Computed properties of TiNbSi2 (Cmmm)

The starting structure is that of TiSi (Pmm2), with 1/2 of the Ti replaced by Nb in one ordered arrangement.

The geometry is from PBEsol (GPAW, 550 eV cutoff) under symmetry constraints. Values from the machine-learned potential PET-OMAD-S follow a separate relaxation.

Computing times, on virtual CPUs of a shared server
Method | k-points | One run
PBEsol (GPAW) | 12×12×5 | 64 s on 2 CPUs
PET-OMAD-S | n/a | under 1 s on 1 CPU
One run is the wall time to compute the 4-atom cell from scratch, at fixed geometry with those k-points, plus any analysis of its bands, orbitals and charges, which differs between methods.

The density of states is a broadened average over interpolated bands, and can be 20% or more from the value at the Fermi level itself. The Fermi velocity is from interpolated bands, which at times puts it 10 to 20% too low.

Property | PBEsol | PET-OMAD-S
Formation energy (eV/atom) | −0.503 | −0.498
Volume per atom (Å³) | 14.91 | 14.97
Bulk modulus (GPa) | n/a | 147
Density of states at E_F (states/eV per atom) | 0.54 | n/a
Highest phonon at Γ (cm⁻¹) | 382 | 388
Mean Fermi velocity (10⁵ m/s) | 4.2 | n/a

It has no band gap in PBEsol, and the states at the Fermi level are mainly Ti d and Nb d.

At 0 K, PBEsol finds no imaginary vibration at the zone centre, though PET-OMAD-S finds it unstable, with imaginary vibration in a supercell of 64 atoms (down to 57i cm⁻¹).

data_TiNbSi2
_symmetry_space_group_name_H-M 'Cmmm'
_symmetry_Int_Tables_number 65
_cell_length_a 3.538
_cell_length_b 4.487
_cell_length_c 7.516
_cell_angle_alpha 90
_cell_angle_beta 90
_cell_angle_gamma 90
loop_
_atom_site_label
_atom_site_fract_x
_atom_site_fract_y
_atom_site_fract_z
Si1 0 0.5 0.2435
Ti1 0 0 0
Nb1 0 0 0.5